Relaxed structures: InAlN2

One point defect at a time was put into InAlN2: N vacancy (site 3 of 4); In-on-Al antisite (site 2 of 2); In vacancy (site 2 of 2). The perfect cell has 32 atoms. Its lattice was held, and the atoms relaxed.

InAlN2 (Pmn21), relaxed in r2SCAN (our DFT code):
{"group": "Pmn2_1", "cell": {"a": 3.29, "b": 11.571, "c": 5.37}, "sites": [["Al", "2a", 0, 0.2181, 0.4937], ["Al", "2a", 0, 0.5444, 0.0051], ["In", "2a", 0, 0.0412, 0.0007], ["In", "2a", 0, 0.6959, 0.4953], ["N", "2a", 0, 0.0648, 0.6061], ["N", "2a", 0, 0.2122, 0.1456], ["N", "2a", 0, 0.5199, 0.6445], ["N", "2a", 0, 0.7041, 0.089]]}

InAlN2 (Pmn21), relaxed in PBEsol (our DFT code):
{"group": "Pmn2_1", "cell": {"a": 3.291, "b": 11.554, "c": 5.368}, "sites": [["Al", "2a", 0, 0.2181, 0.4945], ["Al", "2a", 0, 0.5441, 0.0046], ["In", "2a", 0, 0.0412, 0.0006], ["In", "2a", 0, 0.696, 0.495], ["N", "2a", 0, 0.0642, 0.6066], ["N", "2a", 0, 0.2123, 0.1451], ["N", "2a", 0, 0.5201, 0.6438], ["N", "2a", 0, 0.7043, 0.0899]]}

InAlN2 (Pmn21), relaxed in SG4 (VASP):
{"group": "Pmn2_1", "cell": {"a": 3.285, "b": 11.543, "c": 5.358}, "sites": [["Al", "2a", 0, 0.2184, 0.4944], ["Al", "2a", 0, 0.5442, 0.0047], ["In", "2a", 0, 0.0412, 0.0011], ["In", "2a", 0, 0.6956, 0.4947], ["N", "2a", 0, 0.0648, 0.6064], ["N", "2a", 0, 0.2125, 0.1454], ["N", "2a", 0, 0.5195, 0.6444], ["N", "2a", 0, 0.7041, 0.089]]}

InAlN2 (Pmn21), relaxed in r2SCAN+D4 (our DFT code):
{"group": "Pmn2_1", "cell": {"a": 3.28, "b": 11.543, "c": 5.354}, "sites": [["Al", "2a", 0, 0.2182, 0.4937], ["Al", "2a", 0, 0.5444, 0.0052], ["In", "2a", 0, 0.0413, 0.0009], ["In", "2a", 0, 0.6958, 0.4951], ["N", "2a", 0, 0.0649, 0.6061], ["N", "2a", 0, 0.2124, 0.1454], ["N", "2a", 0, 0.5198, 0.6447], ["N", "2a", 0, 0.7041, 0.0889]]}

InAlN2 (Pmn21), relaxed in HSE06 (our DFT code):
{"group": "Pmn2_1", "cell": {"a": 3.289, "b": 11.538, "c": 5.355}, "sites": [["Al", "2a", 0, 0.2178, 0.4937], ["Al", "2a", 0, 0.5445, 0.0054], ["In", "2a", 0, 0.0412, 0.0003], ["In", "2a", 0, 0.6961, 0.496], ["N", "2a", 0, 0.0639, 0.6059], ["N", "2a", 0, 0.2123, 0.1445], ["N", "2a", 0, 0.5202, 0.644], ["N", "2a", 0, 0.7044, 0.0903]]}

A neutral N vacancy (site 3 of 4) in InAlN2 (Pmn21), 32-atom cell, spin-polarized, relaxed in r2SCAN (our DFT code):
31
Lattice="-3.2896 0 -5.3696 3.2896 0 -5.3696 0 -11.5715 0" pbc="T T T"
In 0 -11.101 -10.726
N 0 -10.796 -8.602
In 0 -3.748 -8.112
In -1.628 -0.498 -8.056
In 1.628 -0.498 -8.056
Al 0 -9.036 -7.969
N -1.639 -6.008 -6.158
N 1.639 -6.008 -6.158
N 0 -9.082 -6.102
N 0 -3.415 -5.854
N -1.643 -0.741 -5.934
N 1.643 -0.741 -5.934
In 0 -11.088 -5.36
Al 0 -5.239 -5.426
Al -1.638 -2.52 -5.353
Al 1.638 -2.52 -5.353
In -1.666 -8.043 -5.304
In 1.666 -8.043 -5.304
N 0 -5.542 -3.486
N -1.699 -2.475 -3.48
N 1.699 -2.475 -3.48
N 0 -10.827 -3.238
N -1.651 -8.119 -3.12
N 1.651 -8.119 -3.12
Al -1.547 -6.296 -2.674
Al 1.547 -6.296 -2.674
In 0 -3.46 -2.719
Al 0 -9.066 -2.622
N 0 -9.116 -0.762
N 0 -3.418 -0.521
Al 0 -5.255 -0.175

A neutral N vacancy (site 3 of 4) in InAlN2 (Pmn21), 32-atom cell, spin-polarized, relaxed in PBEsol (our DFT code):
31
Lattice="-3.2906 0 -5.3679 3.2906 0 -5.3679 0 -11.5537 0" pbc="T T T"
In 0 -11.084 -10.726
N 0 -10.789 -8.606
In 0 -3.75 -8.112
In -1.628 -0.5 -8.056
In 1.628 -0.5 -8.056
Al 0 -9.024 -7.971
N 0 -9.07 -6.098
N -1.643 -6.002 -6.137
N 1.643 -6.002 -6.137
N 0 -3.411 -5.868
N -1.643 -0.733 -5.937
N 1.643 -0.733 -5.937
In 0 -11.072 -5.357
Al 0 -5.235 -5.415
Al -1.639 -2.516 -5.361
Al 1.639 -2.516 -5.361
In -1.665 -8.035 -5.3
In 1.665 -8.035 -5.3
N 0 -5.527 -3.477
N -1.702 -2.477 -3.481
N 1.702 -2.477 -3.481
N 0 -10.817 -3.238
N -1.654 -8.107 -3.123
N 1.654 -8.107 -3.123
Al -1.554 -6.278 -2.666
Al 1.554 -6.278 -2.666
In 0 -3.455 -2.719
Al 0 -9.049 -2.626
N 0 -9.1 -0.76
N 0 -3.402 -0.533
Al 0 -5.235 -0.156

A neutral N vacancy (site 3 of 4) in InAlN2 (Pmn21), 32-atom cell, spin-polarized, relaxed in r2SCAN+D4 (our DFT code):
31
Lattice="-3.2804 0 -5.3544 3.2804 0 -5.3544 0 -11.5429 0" pbc="T T T"
In 0 -11.072 -10.696
N 0 -10.769 -8.577
In 0 -3.742 -8.088
In -1.624 -0.498 -8.034
In 1.624 -0.498 -8.034
Al 0 -9.014 -7.947
N 0 -9.058 -6.084
N -1.632 -5.992 -6.143
N 1.632 -5.992 -6.143
N -1.639 -0.74 -5.916
N 1.639 -0.74 -5.916
N 0 -3.405 -5.839
Al 0 -5.225 -5.412
In 0 -11.06 -5.346
In -1.662 -8.02 -5.289
In 1.662 -8.02 -5.289
Al -1.634 -2.515 -5.338
Al 1.634 -2.515 -5.338
N 0 -5.528 -3.479
N -1.694 -2.471 -3.468
N 1.694 -2.471 -3.468
N 0 -10.8 -3.228
N -1.647 -8.098 -3.112
N 1.647 -8.098 -3.112
Al -1.547 -6.278 -2.67
Al 1.547 -6.278 -2.67
In 0 -3.455 -2.707
Al 0 -9.042 -2.616
N 0 -9.093 -0.76
N 0 -3.412 -0.516
Al 0 -5.246 -0.168

A neutral N vacancy (site 3 of 4) in InAlN2 (Pmn21), 32-atom cell, spin-polarized, relaxed in HSE06 (our DFT code):
31
Lattice="-3.2891 0 -5.3547 3.2891 0 -5.3547 0 -11.5378 0" pbc="T T T"
In 0 -11.069 -10.696
N 0 -10.776 -8.579
In 0 -3.721 -8.087
In -1.629 -0.495 -8.032
In 1.629 -0.495 -8.032
Al 0 -9.015 -7.948
N 0 -9.056 -6.081
N -1.64 -5.994 -6.137
N 1.64 -5.994 -6.137
N -1.643 -0.729 -5.917
N 1.643 -0.729 -5.917
N 0 -3.402 -5.844
Al 0 -5.223 -5.412
In 0 -11.057 -5.344
In -1.665 -8.022 -5.294
In 1.665 -8.022 -5.294
Al -1.639 -2.509 -5.338
Al 1.639 -2.509 -5.338
N 0 -5.523 -3.473
N -1.694 -2.468 -3.465
N 1.694 -2.468 -3.465
N 0 -10.805 -3.229
N -1.651 -8.1 -3.119
N 1.651 -8.1 -3.119
Al -1.549 -6.28 -2.668
Al 1.549 -6.28 -2.668
In 0 -3.453 -2.713
Al 0 -9.043 -2.615
N 0 -9.089 -0.755
N 0 -3.403 -0.526
Al 0 -5.236 -0.173

A neutral In-on-Al antisite (site 2 of 2) in InAlN2 (Pmn21), 32-atom cell, relaxed in r2SCAN (our DFT code):
32
Lattice="-3.2896 0 -5.3696 3.2896 0 -5.3696 0 -11.5715 0" pbc="T T T"
N 0 -10.819 -8.66
N 0 -5.546 -8.636
Al -1.635 -6.331 -8.051
Al 1.635 -6.331 -8.051
In -1.635 -0.465 -8.069
In 1.635 -0.465 -8.069
Al 0 -9.061 -8.033
In 0 -3.489 -7.971
N 0 -9.154 -6.175
N -1.512 -6.123 -6.165
N 1.512 -6.123 -6.165
N -1.627 -0.717 -5.957
N 1.627 -0.717 -5.957
N 0 -3.421 -5.803
In 0 -11.091 -5.361
Al 0 -5.299 -5.379
Al -1.646 -2.471 -5.351
Al 1.646 -2.471 -5.351
In -1.625 -8.108 -5.338
In 1.625 -8.108 -5.338
N -1.674 -2.44 -3.486
N 1.674 -2.44 -3.486
N 0 -5.563 -3.42
N 0 -10.824 -3.247
N -1.643 -8.165 -3.171
N 1.643 -8.165 -3.171
Al 0 -9.053 -2.651
In 0 -3.485 -2.734
N 0 -9.113 -0.789
N 0 -3.223 -0.587
In 0 -11.097 -0.031
In 0 -5.263 -0.007

A neutral In-on-Al antisite (site 2 of 2) in InAlN2 (Pmn21), 32-atom cell, relaxed in PBEsol (our DFT code):
32
Lattice="-3.2906 0 -5.3679 3.2906 0 -5.3679 0 -11.5537 0" pbc="T T T"
N 0 -10.809 -8.659
N 0 -5.533 -8.63
In -1.635 -0.465 -8.066
In 1.635 -0.465 -8.066
Al 0 -9.046 -8.035
Al -1.639 -6.318 -8.048
Al 1.639 -6.318 -8.048
In 0 -3.481 -7.966
N 0 -9.139 -6.171
N -1.515 -6.115 -6.159
N 1.515 -6.115 -6.159
N -1.628 -0.71 -5.958
N 1.628 -0.71 -5.958
N 0 -3.413 -5.804
In 0 -11.074 -5.359
Al 0 -5.29 -5.373
Al -1.645 -2.469 -5.351
Al 1.645 -2.469 -5.351
In -1.626 -8.097 -5.336
In 1.626 -8.097 -5.336
N -1.674 -2.438 -3.481
N 1.674 -2.438 -3.481
N 0 -5.551 -3.418
N 0 -10.815 -3.25
N -1.644 -8.154 -3.175
N 1.644 -8.154 -3.175
Al 0 -9.04 -2.655
In 0 -3.479 -2.73
N 0 -9.099 -0.787
N 0 -3.22 -0.589
In 0 -11.08 -0.03
In 0 -5.256 -0.003

A neutral In-on-Al antisite (site 2 of 2) in InAlN2 (Pmn21), 32-atom cell, relaxed in SG4 (VASP):
32
Lattice="-3.2849 0 -5.3584 3.2849 0 -5.3584 0 -11.5431 0" pbc="T T T"
N 0 -10.792 -8.645
N 0 -5.535 -8.614
In -1.631 -0.465 -8.055
In 1.631 -0.465 -8.055
Al 0 -9.035 -8.021
Al -1.637 -6.313 -8.034
Al 1.637 -6.313 -8.034
In 0 -3.483 -7.948
N 0 -9.13 -6.162
N -1.511 -6.105 -6.151
N 1.511 -6.105 -6.151
N -1.624 -0.715 -5.947
N 1.624 -0.715 -5.947
N 0 -3.411 -5.786
In 0 -11.063 -5.351
Al 0 -5.285 -5.363
In -1.622 -8.086 -5.325
In 1.622 -8.086 -5.325
Al -1.643 -2.469 -5.342
Al 1.643 -2.469 -5.342
N -1.674 -2.438 -3.477
N 1.674 -2.438 -3.477
N 0 -5.553 -3.414
N 0 -10.799 -3.241
N -1.641 -8.146 -3.165
N 1.641 -8.146 -3.165
In 0 -3.479 -2.727
Al 0 -9.028 -2.649
N 0 -9.089 -0.786
N 0 -3.214 -0.589
In 0 -11.07 -0.034
In 0 -5.248 -0.002

A neutral In-on-Al antisite (site 2 of 2) in InAlN2 (Pmn21), 32-atom cell, relaxed in r2SCAN+D4 (our DFT code):
32
Lattice="-3.2804 0 -5.3544 3.2804 0 -5.3544 0 -11.5429 0" pbc="T T T"
N 0 -10.792 -8.636
N 0 -5.533 -8.612
Al 0 -9.038 -8.011
Al -1.631 -6.315 -8.028
Al 1.631 -6.315 -8.028
In -1.63 -0.465 -8.047
In 1.63 -0.465 -8.047
In 0 -3.482 -7.946
N 0 -9.131 -6.157
N -1.508 -6.107 -6.148
N 1.508 -6.107 -6.148
N -1.622 -0.715 -5.94
N 1.622 -0.715 -5.94
N 0 -3.413 -5.785
Al 0 -5.286 -5.363
In 0 -11.062 -5.345
In -1.62 -8.087 -5.322
In 1.62 -8.087 -5.322
Al -1.641 -2.466 -5.336
Al 1.641 -2.466 -5.336
N -1.67 -2.436 -3.476
N 1.67 -2.436 -3.476
N 0 -5.551 -3.411
N 0 -10.797 -3.237
N -1.639 -8.145 -3.162
N 1.639 -8.145 -3.162
In 0 -3.479 -2.727
Al 0 -9.03 -2.643
N 0 -9.09 -0.786
N 0 -3.215 -0.587
In 0 -11.069 -0.033
In 0 -5.248 -0.007

A neutral In-on-Al antisite (site 2 of 2) in InAlN2 (Pmn21), 32-atom cell, relaxed in HSE06 (our DFT code):
32
Lattice="-3.2891 0 -5.3547 3.2891 0 -5.3547 0 -11.5378 0" pbc="T T T"
N 0 -10.798 -8.634
N 0 -5.525 -8.614
Al 0 -9.038 -8.011
Al -1.634 -6.313 -8.029
Al 1.634 -6.313 -8.029
In 0 -3.477 -7.952
In -1.635 -0.463 -8.045
In 1.635 -0.463 -8.045
N 0 -9.129 -6.151
N -1.516 -6.107 -6.143
N 1.516 -6.107 -6.143
N -1.628 -0.705 -5.939
N 1.628 -0.705 -5.939
N 0 -3.407 -5.793
Al 0 -5.283 -5.366
In 0 -11.061 -5.345
In -1.624 -8.087 -5.328
In 1.624 -8.087 -5.328
Al -1.647 -2.461 -5.335
Al 1.647 -2.461 -5.335
N -1.673 -2.433 -3.471
N 1.673 -2.433 -3.471
N 0 -5.542 -3.408
N 0 -10.802 -3.238
N -1.643 -8.145 -3.169
N 1.643 -8.145 -3.169
In 0 -3.471 -2.731
Al 0 -9.031 -2.643
N 0 -9.087 -0.781
N 0 -3.216 -0.589
In 0 -11.065 -0.028
In 0 -5.246 -0.009

A neutral In vacancy (site 2 of 2) in InAlN2 (Pmn21), 32-atom cell, spin-polarized, relaxed in r2SCAN (our DFT code):
31
Lattice="-3.2896 0 -5.3696 3.2896 0 -5.3696 0 -11.5715 0" pbc="T T T"
N 0 -5.553 -8.807
N 0 -10.797 -8.502
Al 0 -8.999 -8.022
In 0 -3.501 -8.021
N 0 -9.085 -6.161
N -1.645 -6.03 -6.122
N 1.645 -6.03 -6.122
N -1.54 -0.831 -6.016
N 1.54 -0.831 -6.016
N 0 -3.462 -5.842
In 0 -11.061 -5.416
Al 0 -5.297 -5.376
In -1.634 -8.072 -5.311
In 1.634 -8.072 -5.311
Al -1.646 -2.565 -5.33
Al 1.646 -2.565 -5.33
N -1.643 -2.458 -3.472
N 1.643 -2.458 -3.472
N 0 -5.551 -3.438
N 0 -10.798 -3.308
N -1.639 -8.134 -3.152
N 1.639 -8.134 -3.152
Al 0 -9.06 -2.672
Al -1.641 -6.29 -2.69
Al 1.641 -6.29 -2.69
In 0 -3.506 -2.65
In -1.621 -0.451 -2.743
In 1.621 -0.451 -2.743
N 0 -8.982 -0.815
N 0 -3.448 -0.47
Al 0 -5.291 -0.006

A neutral In vacancy (site 2 of 2) in InAlN2 (Pmn21), 32-atom cell, spin-polarized, relaxed in PBEsol (our DFT code):
31
Lattice="-3.2906 0 -5.3679 3.2906 0 -5.3679 0 -11.5537 0" pbc="T T T"
N 0 -5.54 -8.8
N 0 -10.785 -8.503
Al 0 -8.985 -8.032
In 0 -3.495 -8.016
N 0 -9.073 -6.161
N -1.644 -6.019 -6.116
N 1.644 -6.019 -6.116
N -1.538 -0.825 -6.017
N 1.538 -0.825 -6.017
N 0 -3.453 -5.846
In 0 -11.05 -5.415
Al 0 -5.295 -5.369
In -1.644 -8.069 -5.317
In 1.644 -8.069 -5.317
Al -1.647 -2.557 -5.332
Al 1.647 -2.557 -5.332
N -1.643 -2.451 -3.466
N 1.643 -2.451 -3.466
N 0 -5.536 -3.431
N 0 -10.788 -3.31
N -1.639 -8.121 -3.16
N 1.639 -8.121 -3.16
Al 0 -9.041 -2.662
Al -1.641 -6.278 -2.687
Al 1.641 -6.278 -2.687
In -1.625 -0.445 -2.733
In 1.625 -0.445 -2.733
In 0 -3.498 -2.646
N 0 -8.985 -0.807
N 0 -3.44 -0.473
Al 0 -5.287 -0.003

A neutral In vacancy (site 2 of 2) in InAlN2 (Pmn21), 32-atom cell, spin-polarized, relaxed in r2SCAN+D4 (our DFT code):
31
Lattice="-3.2804 0 -5.3544 3.2804 0 -5.3544 0 -11.5429 0" pbc="T T T"
N 0 -5.541 -8.781
N 0 -10.77 -8.488
Al 0 -8.976 -8.003
In 0 -3.494 -7.997
N 0 -9.063 -6.146
N -1.641 -6.015 -6.104
N 1.641 -6.015 -6.104
N -1.542 -0.824 -5.997
N 1.542 -0.824 -5.997
N 0 -3.452 -5.825
In 0 -11.035 -5.402
Al 0 -5.284 -5.36
In -1.629 -8.053 -5.296
In 1.629 -8.053 -5.296
Al -1.642 -2.556 -5.315
Al 1.642 -2.556 -5.315
N -1.638 -2.452 -3.46
N 1.638 -2.452 -3.46
N 0 -5.538 -3.428
N 0 -10.771 -3.3
N -1.633 -8.113 -3.143
N 1.633 -8.113 -3.143
Al 0 -9.039 -2.664
Al -1.636 -6.274 -2.682
Al 1.636 -6.274 -2.682
In -1.617 -0.45 -2.735
In 1.617 -0.45 -2.735
In 0 -3.499 -2.642
N 0 -8.968 -0.809
N 0 -3.439 -0.468
Al 0 -5.278 -0.005

A neutral In vacancy (site 2 of 2) in InAlN2 (Pmn21), 32-atom cell, spin-polarized, relaxed in HSE06 (our DFT code):
31
Lattice="-3.2891 0 -5.3547 3.2891 0 -5.3547 0 -11.5378 0" pbc="T T T"
N 0 -5.537 -8.786
N 0 -10.777 -8.442
Al 0 -8.965 -7.979
In 0 -3.483 -8.007
N 0 -9.062 -6.123
N -1.649 -6.022 -6.108
N 1.649 -6.022 -6.108
N -1.538 -0.807 -5.986
N 1.538 -0.807 -5.986
N 0 -3.473 -5.84
In 0 -11.046 -5.382
Al 0 -5.281 -5.371
In -1.619 -8.032 -5.293
In 1.619 -8.032 -5.293
Al -1.628 -2.546 -5.333
Al 1.628 -2.546 -5.333
N -1.639 -2.459 -3.469
N 1.639 -2.459 -3.469
N 0 -5.545 -3.434
N 0 -10.784 -3.277
N -1.642 -8.117 -3.151
N 1.642 -8.117 -3.151
Al 0 -9.04 -2.692
Al -1.641 -6.27 -2.688
Al 1.641 -6.27 -2.688
In 0 -3.501 -2.655
In -1.616 -0.474 -2.71
In 1.616 -0.474 -2.71
N 0 -8.905 -0.829
N 0 -3.428 -0.486
Al 0 -5.263 -0.012
